Relaxed structures: MoGa2

Biaxial strain was applied to MoGa2 in the (0001) plane. Positive strain is tensile. The atoms and the rest of the lattice relaxed, so that the only stress is the imposed one.

MoGa2 (P6222), relaxed in r2SCAN (VASP):
{"group": "P6_222", "cell": {"a": 5.303, "c": 13.21}, "sites": [["Ga", "6f", 0, 0.5, 0.026], ["Ga", "6j", 0.1596, 0.3192, 0.5], ["Mo", "3a", 0, 0, 0], ["Mo", "3c", 0, 0.5, "2/3"]]}

MoGa2 (P6222), relaxed in PBEsol (GPAW):
{"group": "P6_222", "cell": {"a": 5.265, "c": 13.069}, "sites": [["Ga", "6f", 0, 0.5, 0.032], ["Ga", "6j", 0.1632, 0.3263, 0.5], ["Mo", "3a", 0, 0, 0], ["Mo", "3c", 0, 0.5, "2/3"]]}

MoGa2 (P6222), -1.5% biaxial strain in the (0001) plane, relaxed in r2SCAN (VASP):
{"group": "P6_222", "cell": {"a": 5.224, "c": 13.273}, "sites": [["Ga", "6f", 0, 0.5, 0.0284], ["Ga", "6j", 0.1601, 0.3201, 0.5], ["Mo", "3a", 0, 0, 0], ["Mo", "3c", 0, 0.5, "2/3"]]}

MoGa2 (P6222), -1.5% biaxial strain in the (0001) plane, relaxed in PBEsol (GPAW):
{"group": "P6_222", "cell": {"a": 5.186, "c": 13.147}, "sites": [["Ga", "6f", 0, 0.5, 0.0349], ["Ga", "6j", 0.1635, 0.327, 0.5], ["Mo", "3a", 0, 0, 0], ["Mo", "3c", 0, 0.5, "2/3"]]}

MoGa2 (P6222), -0.75% biaxial strain in the (0001) plane, relaxed in r2SCAN (VASP):
{"group": "P6_222", "cell": {"a": 5.264, "c": 13.243}, "sites": [["Ga", "6f", 0, 0.5, 0.0269], ["Ga", "6j", 0.1597, 0.3194, 0.5], ["Mo", "3a", 0, 0, 0], ["Mo", "3c", 0, 0.5, "2/3"]]}

MoGa2 (P6222), -0.75% biaxial strain in the (0001) plane, relaxed in PBEsol (GPAW):
{"group": "P6_222", "cell": {"a": 5.226, "c": 13.108}, "sites": [["Ga", "6f", 0, 0.5, 0.0334], ["Ga", "6j", 0.1633, 0.3267, 0.5], ["Mo", "3a", 0, 0, 0], ["Mo", "3c", 0, 0.5, "2/3"]]}

MoGa2 (P6222), +0.75% biaxial strain in the (0001) plane, relaxed in r2SCAN (VASP):
{"group": "P6_222", "cell": {"a": 5.343, "c": 13.172}, "sites": [["Ga", "6f", 0, 0.5, 0.0251], ["Ga", "6j", 0.1596, 0.3191, 0.5], ["Mo", "3a", 0, 0, 0], ["Mo", "3c", 0, 0.5, "2/3"]]}

MoGa2 (P6222), +0.75% biaxial strain in the (0001) plane, relaxed in PBEsol (GPAW):
{"group": "P6_222", "cell": {"a": 5.305, "c": 13.033}, "sites": [["Ga", "6f", 0, 0.5, 0.0309], ["Ga", "6j", 0.163, 0.3259, 0.5], ["Mo", "3a", 0, 0, 0], ["Mo", "3c", 0, 0.5, "2/3"]]}

MoGa2 (P6222), +1.5% biaxial strain in the (0001) plane, relaxed in r2SCAN (VASP):
{"group": "P6_222", "cell": {"a": 5.383, "c": 13.132}, "sites": [["Ga", "6f", 0, 0.5, 0.0244], ["Ga", "6j", 0.1595, 0.3191, 0.5], ["Mo", "3a", 0, 0, 0], ["Mo", "3c", 0, 0.5, "2/3"]]}

MoGa2 (P6222), +1.5% biaxial strain in the (0001) plane, relaxed in PBEsol (GPAW):
{"group": "P6_222", "cell": {"a": 5.344, "c": 12.995}, "sites": [["Ga", "6f", 0, 0.5, 0.03], ["Ga", "6j", 0.1628, 0.3256, 0.5], ["Mo", "3a", 0, 0, 0], ["Mo", "3c", 0, 0.5, "2/3"]]}

MoGa2 (P6222), +1.5% biaxial strain in the (0001) plane, other dimensions held, relaxed in r2SCAN (VASP):
{"group": "P6_222", "cell": {"a": 5.383, "c": 13.21}, "sites": [["Ga", "6f", 0, 0.5, 0.024], ["Ga", "6j", 0.1587, 0.3175, 0.5], ["Mo", "3a", 0, 0, 0], ["Mo", "3c", 0, 0.5, "2/3"]]}

MoGa2 (P6222), +1.5% biaxial strain in the (0001) plane, other dimensions held, relaxed in PBEsol (GPAW):
{"group": "P6_222", "cell": {"a": 5.344, "c": 13.069}, "sites": [["Ga", "6f", 0, 0.5, 0.0294], ["Ga", "6j", 0.1621, 0.3242, 0.5], ["Mo", "3a", 0, 0, 0], ["Mo", "3c", 0, 0.5, "2/3"]]}
